Relaxed structures: Zn4ZrGeSi2N8

In Zn4ZrGeSi2N8, every Zr atom was replaced by Sn or Hf. Each began in the structure of Zn4ZrGeSi2N8, and the atoms and the lattice relaxed within its symmetry.

Zn4ZrGeSi2N8 (P1), relaxed in PBE (VASP):
16
Lattice="0.0124 -0.0156 -5.2158 0.004 6.4995 0.0194 5.5113 0.0033 -0.0118" pbc="T T T"
Zn 0.507 0.85 -5.213
Si 3.204 2.455 -5.2
Zn 3.187 5.646 -5.189
N 4.914 2.621 -4.687
N 2.171 3.829 -4.675
N 5.249 5.472 -4.675
N 2.493 0.994 -4.482
Ge 2.34 0.902 -2.585
Zn 5.025 2.458 -2.626
Zn 2.286 4.01 -2.598
Zr 5.097 5.647 -2.596
N 0.577 0.852 -2.05
N 3.125 5.797 -2.025
N 3.175 2.358 -1.755
N 0.449 4 -1.748
Si 0.449 3.975 -0.014

Zn4ZrGeSi2N8 (P1), relaxed in vdW-DF-cx (SIESTA):
16
Lattice="0.016 -0.0158 -5.1819 0.007 6.4652 0.0195 5.4826 0.0059 -0.0156" pbc="T T T"
Zn 0.503 0.86 -5.175
Si 3.201 2.443 -5.17
Zn 3.169 5.611 -5.151
N 5.22 5.464 -4.653
N 4.909 2.597 -4.649
N 2.18 3.822 -4.633
N 2.476 0.971 -4.473
Ge 2.322 0.897 -2.57
Zn 4.999 2.45 -2.616
Zn 2.28 3.986 -2.587
Zr 5.069 5.617 -2.58
N 0.554 0.855 -2.026
N 3.105 5.748 -2.002
N 3.172 2.362 -1.76
N 0.459 3.969 -1.751
Si 0.457 3.958 -0.012

Zn4SnGeSi2N8 (P1), relaxed in vdW-DF-cx (SIESTA):
16
Lattice="0.0017 -0.0008 -5.2042 0.0095 6.4681 0.001 5.4513 0.008 -0.0006" pbc="T T T"
Zn 0.49 0.887 -5.191
Si 3.166 2.453 -5.192
Zn 3.132 5.623 -5.189
N 4.867 2.629 -4.659
N 2.149 3.836 -4.663
N 5.168 5.515 -4.681
N 2.456 0.98 -4.484
Ge 2.321 0.882 -2.587
Zn 4.969 2.469 -2.628
Zn 2.263 3.963 -2.615
Sn 5.05 5.647 -2.601
N 0.555 0.882 -2.011
N 3.077 5.723 -2.019
N 3.146 2.346 -1.76
N 0.45 3.984 -1.764
Si 0.444 3.98 -0.015

Zn4HfGeSi2N8 (P1), relaxed in vdW-DF-cx (SIESTA):
16
Lattice="0.014 -0.0148 -5.1793 0.0071 6.4549 0.0184 5.4728 0.006 -0.0135" pbc="T T T"
Zn 0.498 0.858 -5.173
Si 3.192 2.439 -5.168
Zn 3.164 5.601 -5.149
N 4.899 2.592 -4.647
N 2.173 3.818 -4.632
N 5.208 5.455 -4.628
N 2.467 0.968 -4.473
Ge 2.319 0.891 -2.57
Zn 4.992 2.447 -2.61
Zn 2.275 3.985 -2.584
Hf 5.062 5.61 -2.584
N 0.549 0.839 -2.029
N 3.119 5.741 -2.005
N 3.161 2.359 -1.76
N 0.448 3.98 -1.751
Si 0.453 3.956 -0.011
